Computed properties of Ba8AuIn2 (C2/m)

The starting structure is a calculated one from the Alexandria database (agm003531774).

Method
The geometry is from r2SCAN (our DFT code, 500 eV cutoff) under symmetry constraints. Single-point runs followed with the hybrid HSE06 (our DFT code). Values from PBEsol (our DFT code) follow a separate relaxation.

Computing times, on virtual CPUs of a shared AMD EPYC server
Method | k-points | One run
r2SCAN (our DFT code) | 5×4×5 | 77 s on 2 CPUs
r2SCAN (VASP) | 5×4×5 | not given
PBEsol (our DFT code) | 5×4×5 | 79 s on 1 CPU
r2SCAN+SOC (our DFT code) | 5×4×5 | 1.7 min on 4 CPUs
HSE12s (our DFT code) | 5×4×5 | 2.9 min on 8 CPUs
HSE06 (our DFT code) | 5×4×5 | 3.3 min on 8 CPUs
One run is the wall time to compute the 11-atom cell from scratch, at fixed geometry with those k-points, plus any analysis of its bands, orbitals and charges, which differs between methods.

HSE06 tends to make a metal's bands too wide and its moments too large, so a GGA is often nearer to measurement. The density of states is a broadened average over interpolated bands, and can be 20% or more from the value at the Fermi level itself.

Structure
The crystal is monoclinic (C2/m). Its primitive cell in POSCAR format:
Ba8AuIn2
1.0
0 5.9733 0
-2.4303 0 7.7811
10.6384 -2.9866 -0.011
In Ba Au
2 8 1
Direct
0.3158 0.2938 0.6315
0.6842 0.7062 0.3685
0.0984 0.4202 0.1969
0.9016 0.5798 0.8031
0.1562 0.9542 0.3123
0.8438 0.0458 0.6877
0.2902 0.7061 0.5803
0.7098 0.2939 0.4197
0.4719 0.2051 0.9439
0.5281 0.7949 0.0561
0 0 0

Properties
Property | Method and value
Formation energy (eV/atom) | r2SCAN gives −0.387, PBEsol gives −0.323
Volume per atom (Å³) | r2SCAN gives 44.94, PBEsol gives 41.61
Bulk modulus (GPa) | PBEsol gives 17
Density of states within 0.4 eV of E_F (states/eV per atom) | r2SCAN gives 0.92, HSE06 gives 0.78, PBEsol gives 0.99
Shear modulus (GPa) | PBEsol gives 10
Debye temperature from elasticity (K) | PBEsol gives 126

It has no band gap in r2SCAN, and the states at the Fermi level are mainly Ba d and In p. It has none in HSE12s or HSE06 either. OFR2 in the program VASP has no result, as it failed a test of convergence.

Stability
At 0 K, PBEsol finds no imaginary vibration at the zone centre.